Relaxed structures: Hf4TaNb3N8

One point defect at a time was put into Hf4TaNb3N8: Ta-on-Nb antisite (site 1 of 3); Ta-on-Nb antisite (site 3 of 3); Hf vacancy (site 2 of 4). The perfect cell has 32 atoms. Its lattice was held, and the atoms relaxed.

Hf4TaNb3N8 (Pm), relaxed in r2SCAN:
{"group": "Pm", "cell": {"a": 7.616, "b": 3.054, "c": 7.652, "beta": 92.38}, "sites": [["Hf", "1a", 0.4508, 0, 0.2051], ["Hf", "1a", 0.5485, 0, 0.795], ["Hf", "1b", 0.2901, 0.5, 0.5349], ["Hf", "1b", 0.7103, 0.5, 0.4656], ["N", "1a", 0.2505, 0, 0.7482], ["N", "1a", 0.5005, 0, 0.4995], ["N", "1a", 0.7494, 0, 0.2497], ["N", "1a", 0.997, 0, 0.9999], ["N", "1b", 0.0002, 0.5, 0.5003], ["N", "1b", 0.2422, 0.5, 0.2401], ["N", "1b", 0.5015, 0.5, 0.0007], ["N", "1b", 0.7589, 0.5, 0.7616], ["Nb", "1a", 0.0376, 0, 0.2882], ["Nb", "1a", 0.9635, 0, 0.7119], ["Nb", "1b", 0.2052, 0.5, 0.9511], ["Ta", "1b", 0.7939, 0.5, 0.0483]]}

Hf4TaNb3N8 (Pm), relaxed in PBEsol:
{"group": "Pm", "cell": {"a": 7.564, "b": 3.04, "c": 7.596, "beta": 92.14}, "sites": [["Hf", "1a", 0.4515, 0, 0.2057], ["Hf", "1a", 0.5476, 0, 0.7942], ["Hf", "1b", 0.2902, 0.5, 0.5361], ["Hf", "1b", 0.7101, 0.5, 0.4643], ["N", "1a", 0.2497, 0, 0.7498], ["N", "1a", 0.5004, 0, 0.4996], ["N", "1a", 0.7502, 0, 0.2485], ["N", "1a", 0.9977, 0, 0.9999], ["N", "1b", 0.0002, 0.5, 0.5003], ["N", "1b", 0.241, 0.5, 0.2407], ["N", "1b", 0.5012, 0.5, 0.0006], ["N", "1b", 0.7598, 0.5, 0.7606], ["Nb", "1a", 0.0377, 0, 0.2887], ["Nb", "1a", 0.9636, 0, 0.7115], ["Nb", "1b", 0.2056, 0.5, 0.9521], ["Ta", "1b", 0.7937, 0.5, 0.0473]]}

A neutral Ta-on-Nb antisite (site 1 of 3) in Hf4TaNb3N8 (Pm), 32-atom cell, relaxed in r2SCAN:
32
Lattice="0 -6.1081 0 7.6499 0 0.1594 -0.4742 3.054 7.601" pbc="T T T"
N 0.017 0 0.029
N 3.81 -4.6 0.079
N 3.81 -1.508 0.079
N 7.643 -3.054 0.181
Nb 2.179 -3.054 0.315
Ta 2.186 0 0.323
Ta 7.181 -4.578 1.721
Ta 7.181 -1.53 1.721
N 1.708 -4.593 1.86
N 1.708 -1.515 1.86
N 5.62 -3.054 2.025
N 5.622 0 2.026
Hf 3.953 -4.582 2.291
Hf 3.953 -1.526 2.291
Hf 1.358 -3.054 3.46
Hf 1.356 0 3.468
N 7.411 -4.58 3.947
N 3.593 -3.054 3.878
N 7.411 -1.529 3.947
N 3.594 0 3.879
Hf 5.822 -3.054 4.302
Hf 5.824 0 4.302
Hf 3.224 -1.526 5.468
Hf 3.224 1.526 5.468
N 1.57 0 5.733
N 1.578 -3.054 5.752
N 5.452 -1.526 5.883
N 5.452 1.526 5.883
Nb -0.003 -1.523 6.048
Nb -0.003 1.523 6.048
Nb 4.996 -3.054 7.429
Nb 4.981 0 7.429

A neutral Ta-on-Nb antisite (site 1 of 3) in Hf4TaNb3N8 (Pm), 32-atom cell, relaxed in PBEsol:
32
Lattice="0 -6.0798 0 7.5937 0 0.1735 -0.4556 3.0399 7.5507" pbc="T T T"
N 0.014 0 0.023
N 7.588 -3.04 0.19
Nb 2.168 -3.04 0.319
Ta 2.175 0 0.325
Ta 7.137 -4.557 1.725
Ta 7.137 -1.522 1.725
N 1.707 -4.569 1.847
N 1.707 -1.51 1.847
N 5.591 -3.04 2.018
N 5.593 0 2.018
Hf 3.938 -4.561 2.285
Hf 3.938 -1.519 2.285
Hf 1.36 -3.04 3.448
Hf 1.357 0 3.455
N 7.364 -4.559 3.939
N 3.573 -3.04 3.86
N 7.364 -1.521 3.939
N 3.574 0 3.861
Hf 5.782 -3.04 4.281
Hf 5.783 0 4.28
Hf 3.202 -1.519 5.437
Hf 3.202 1.519 5.437
N 1.565 -3.04 5.72
N 1.558 0 5.705
N 5.419 -1.519 5.864
N 5.419 1.519 5.864
Nb 0.001 -1.516 6.006
Nb 0.001 1.516 6.006
Nb 4.969 -3.04 7.39
Nb 4.955 0 7.39
N 3.33 -1.535 7.636
N 3.33 1.535 7.636

A neutral Ta-on-Nb antisite (site 3 of 3) in Hf4TaNb3N8 (Pm), 32-atom cell, relaxed in r2SCAN:
32
Lattice="0 -6.1081 0 7.6499 0 0.1594 -0.4742 3.054 7.601" pbc="T T T"
N 0 -3.036 0.011
N 0 -0.018 0.011
N 3.825 -1.527 0.08
Nb 2.189 -3.051 0.326
Nb 2.189 -0.003 0.326
Ta 7.185 -4.581 1.716
Ta 7.181 -1.527 1.722
N 1.708 -4.581 1.871
N 1.71 -1.527 1.872
N 5.622 -3.056 2.026
N 5.622 0.002 2.026
Hf 3.95 -4.581 2.288
Hf 3.953 -1.527 2.289
Hf 1.355 -3.053 3.462
Hf 1.355 -0.001 3.462
N -0.236 1.527 3.805
N 3.59 -3.054 3.878
N 7.406 -1.527 3.944
N 3.59 0 3.878
Hf 5.82 -3.051 4.301
Hf 5.82 -0.003 4.301
Hf 3.215 -1.527 5.471
Hf 3.23 1.527 5.47
N 1.562 -3.072 5.735
N 1.562 0.018 5.735
N 5.448 -1.527 5.881
N 5.473 1.527 5.889
Nb -0.008 -1.527 6.043
Ta -0.001 1.527 6.048
Nb 4.987 -3.052 7.43
Nb 4.987 -0.002 7.43
N 3.348 -1.527 7.679

A neutral Ta-on-Nb antisite (site 3 of 3) in Hf4TaNb3N8 (Pm), 32-atom cell, relaxed in PBEsol:
32
Lattice="0 -6.0798 0 7.5937 0 0.1735 -0.4556 3.0399 7.5507" pbc="T T T"
N 0 -3.025 0.009
N 0 -0.015 0.009
N 3.797 -1.52 0.087
Nb 2.177 -3.038 0.328
Nb 2.177 -0.002 0.328
Ta 7.142 -4.56 1.72
Ta 7.138 -1.52 1.727
N 1.707 -4.56 1.855
N 1.709 -1.52 1.856
N 5.593 -3.042 2.018
N 5.593 0.002 2.018
Hf 3.935 -4.56 2.283
Hf 3.937 -1.52 2.283
Hf 1.358 -3.039 3.449
Hf 1.358 -0.001 3.449
N -0.227 1.52 3.779
N 3.571 -3.039 3.861
N 7.361 -1.52 3.937
N 3.571 -0.001 3.861
Hf 5.78 -3.037 4.279
Hf 5.78 -0.003 4.279
Hf 3.193 -1.52 5.441
Hf 3.207 1.52 5.44
N 1.552 -3.054 5.707
N 1.552 0.014 5.707
N 5.415 -1.52 5.862
N 5.435 1.52 5.869
Nb -0.003 -1.52 6.002
Ta 0.003 1.52 6.005
Nb 4.96 -3.038 7.392
Nb 4.96 -0.002 7.392
N 3.339 -1.52 7.636

A neutral Hf vacancy (site 2 of 4) in Hf4TaNb3N8 (Pm), 32-atom cell, relaxed in r2SCAN:
31
Lattice="0 -6.1081 0 7.6499 0 0.1594 -0.4742 3.054 7.601" pbc="T T T"
N 3.807 -1.527 0.096
N 7.646 -3.057 0.17
N 7.646 0.003 0.17
Nb 2.2 -3.099 0.328
Nb 2.2 0.045 0.328
Ta 7.13 -4.581 1.736
Ta 7.238 -1.527 1.702
N 1.643 -4.581 1.822
N 1.797 -1.527 1.88
N 5.694 -2.983 2.025
N 5.694 -0.071 2.025
Hf 4.036 -1.527 2.339
Hf 1.398 -3.087 3.453
Hf 1.398 0.033 3.453
N -0.234 -1.527 3.794
N 7.393 -4.581 3.938
N 3.587 -3.003 3.927
N 3.587 -0.051 3.927
Hf 5.786 -3.047 4.239
Hf 5.786 -0.007 4.239
Hf 3.219 1.527 5.423
Hf 3.204 -1.527 5.501
N 1.546 -3.056 5.751
N 1.546 0.002 5.751
N 5.421 1.527 5.848
N 5.43 -1.527 5.892
Nb -0.022 -1.527 6.033
Nb -0.024 1.527 6.029
Nb 4.956 -3.05 7.476
Nb 4.956 -0.004 7.476
N 3.307 -1.527 7.664

A neutral Hf vacancy (site 2 of 4) in Hf4TaNb3N8 (Pm), 32-atom cell, relaxed in PBEsol:
31
Lattice="0 -6.0798 0 7.5937 0 0.1735 -0.4556 3.0399 7.5507" pbc="T T T"
N 3.782 -1.52 0.095
N 7.589 -6.074 0.18
N 7.589 -3.046 0.18
Nb 2.197 -3.082 0.339
Nb 2.197 0.042 0.339
Ta 7.086 -4.56 1.74
Ta 7.194 -1.52 1.704
N 1.643 -4.56 1.813
N 1.783 -1.52 1.86
N 5.658 -2.975 2.016
N 5.658 -0.065 2.016
Hf 4.005 -1.52 2.328
Hf 1.398 -3.066 3.437
Hf 1.398 0.026 3.437
N -0.226 -1.52 3.767
N 7.352 -4.56 3.931
N 3.572 -2.999 3.905
N 3.572 -0.041 3.905
Hf 5.748 -3.037 4.221
Hf 5.748 -0.003 4.221
Hf 3.201 1.52 5.395
Hf 3.177 -1.52 5.466
N 1.537 -3.043 5.72
N 1.537 0.003 5.72
N 5.392 1.52 5.841
N 5.397 -1.52 5.872
Nb -0.015 -1.52 5.993
Nb -0.013 1.52 5.988
Nb 4.928 -3.035 7.434
Nb 4.928 -0.004 7.434
N 3.312 -1.52 7.633
